Relaxed structures: Ta5B6

The amount of N in Ta5B6 was varied, by putting it in place of one B atom (site 3 of 3) in cells of 22 and 11 atoms. In each cell the atoms and the lattice relaxed.

Ta5B6 (Cmmm), relaxed in PBE (VASP):
{"group": "Cmmm", "cell": {"a": 3.154, "b": 22.753, "c": 3.304}, "sites": [["B", "4i", 0, 0.2731, 0], ["B", "4j", 0, 0.0823, 0.5], ["B", "4j", 0, 0.4604, 0.5], ["Ta", "2a", 0, 0, 0], ["Ta", "4i", 0, 0.3857, 0], ["Ta", "4j", 0, 0.1943, 0.5]]}

Ta5B6 (Cmmm), relaxed in r2SCAN+SOC (our DFT code):
{"group": "Cmmm", "cell": {"a": 3.142, "b": 22.637, "c": 3.287}, "sites": [["B", "4i", 0, 0.2733, 0], ["B", "4j", 0, 0.0825, 0.5], ["B", "4j", 0, 0.4604, 0.5], ["Ta", "2a", 0, 0, 0], ["Ta", "4i", 0, 0.3857, 0], ["Ta", "4j", 0, 0.1944, 0.5]]}

N substituting for B (site 3 of 3) in Ta5B6 (Cmmm), 8.33% N, relaxed in r2SCAN (our DFT code):
22
Lattice="-3.1376 0.0007 3.2389 3.1376 -0.0007 3.2389 1.5661 11.6622 0" pbc="T T T"
B 1.563 0.991 1.619
B -0.002 1.957 1.619
Ta 0.004 4.519 1.619
Ta 1.568 7.122 1.619
B 1.566 9.848 1.619
B 0.024 10.878 1.619
Ta -0.003 0.095 3.237
Ta 3.135 0.094 3.241
Ta -1.57 2.703 3.237
Ta 1.568 2.703 3.24
B 1.569 5.275 3.22
B 0.002 6.329 3.24
B 3.14 6.329 3.238
Ta -0.002 9.116 3.241
Ta 3.136 9.115 3.237
B -1.569 5.276 3.258
B 1.571 0.988 4.858
B 0.001 1.958 4.858
Ta -0.004 4.526 4.858
Ta 1.574 7.004 4.858
N 1.559 8.914 4.858
B -0.032 10.882 4.858

N substituting for B (site 3 of 3) in Ta5B6 (Cmmm), 8.33% N, relaxed in PBEsol (our DFT code):
22
Lattice="-3.1233 0.0009 3.2246 3.1233 -0.0009 3.2246 1.5582 11.6203 0" pbc="T T T"
B 1.557 0.988 1.612
B -0.002 1.949 1.612
Ta 0.004 4.503 1.612
Ta 1.561 7.096 1.612
B 1.558 9.811 1.612
B 0.021 10.834 1.612
Ta -0.003 0.092 3.222
Ta 3.12 0.091 3.227
Ta -1.563 2.697 3.223
Ta 1.56 2.696 3.226
B -1.562 5.259 3.242
B 1.562 5.258 3.207
B 0.002 6.304 3.226
B 3.125 6.303 3.224
Ta -0.002 9.073 3.227
Ta 3.122 9.072 3.222
B 1.562 0.985 4.837
B 0 1.951 4.837
Ta -0.004 4.509 4.837
Ta 1.566 6.985 4.837
N 1.553 8.907 4.837
B -0.031 10.837 4.837

N substituting for B (site 3 of 3) in Ta5B6 (Cmmm), 8.33% N, relaxed in r2SCAN+SOC (our DFT code):
22
Lattice="-3.1352 0.0006 3.2378 3.1352 -0.0006 3.2378 1.5654 11.6639 0" pbc="T T T"
B 1.562 0.992 1.619
B -0.001 1.959 1.619
Ta 0.004 4.52 1.619
Ta 1.567 7.121 1.619
B 1.565 9.852 1.619
B 0.024 10.88 1.619
Ta -0.002 0.096 3.236
Ta 3.133 0.096 3.239
Ta -1.568 2.703 3.236
Ta 1.567 2.703 3.239
B 1.568 5.275 3.218
B 0.002 6.327 3.239
B 3.137 6.327 3.237
Ta -0.001 9.12 3.24
Ta 3.134 9.119 3.236
B -1.568 5.276 3.257
B 1.57 0.989 4.857
B 0.001 1.96 4.857
Ta -0.004 4.526 4.857
Ta 1.572 7.002 4.857
N 1.559 8.912 4.857
B -0.031 10.884 4.857

N substituting for B (site 3 of 3) in Ta5B6 (Cmmm), 16.7% N, relaxed in r2SCAN (our DFT code):
11
Lattice="3.0913 0 0 0 0 3.1782 1.5456 -12.3024 0" pbc="T T T"
Ta 1.546 -12.049 0
Ta 3.091 -9.424 0
B 3.091 -6.773 0
B 1.546 -5.815 0
Ta 1.546 -2.353 0
B 3.091 -11.167 1.589
B 1.546 -10.172 1.589
Ta 1.546 -7.569 1.589
Ta 3.091 -4.939 1.589
N 3.091 -2.944 1.589
B 1.546 -0.61 1.589

N substituting for B (site 3 of 3) in Ta5B6 (Cmmm), 16.7% N, relaxed in PBEsol (our DFT code):
11
Lattice="3.0789 0 0 0 0 3.1644 1.5395 -12.2248 0" pbc="T T T"
Ta 1.539 -11.985 0
Ta 3.079 -9.361 0
B 3.079 -6.719 0
B 1.539 -5.773 0
Ta 1.539 -2.38 0
B 3.079 -11.101 1.582
B 1.539 -10.112 1.582
Ta 1.539 -7.515 1.582
Ta 3.079 -4.889 1.582
N 3.079 -2.894 1.582
B 1.539 -0.622 1.582

N substituting for B (site 3 of 3) in Ta5B6 (Cmmm), 16.7% N, relaxed in PBE (VASP):
11
Lattice="3.1018 0 0 0 0 3.1931 1.5509 -12.3496 0" pbc="T T T"
Ta 1.551 -12.103 0
Ta 3.102 -9.463 0
B 3.102 -6.788 0
B 1.551 -5.844 0
Ta 1.551 -2.376 0
B 3.102 -11.213 1.597
B 1.551 -10.219 1.597
Ta 1.551 -7.596 1.597
Ta 3.102 -4.945 1.597
N 3.102 -2.935 1.597
B 1.551 -0.615 1.597

N substituting for B (site 3 of 3) in Ta5B6 (Cmmm), 16.7% N, relaxed in r2SCAN+SOC (our DFT code):
11
Lattice="3.0907 0 0 0 0 3.1778 1.5453 -12.2949 0" pbc="T T T"
Ta 1.545 -12.041 0
Ta 3.091 -9.419 0
B 3.091 -6.769 0
B 1.545 -5.81 0
Ta 1.545 -2.35 0
B 3.091 -11.16 1.589
B 1.545 -10.165 1.589
Ta 1.545 -7.564 1.589
Ta 3.091 -4.938 1.589
N 3.091 -2.943 1.589
B 1.545 -0.611 1.589
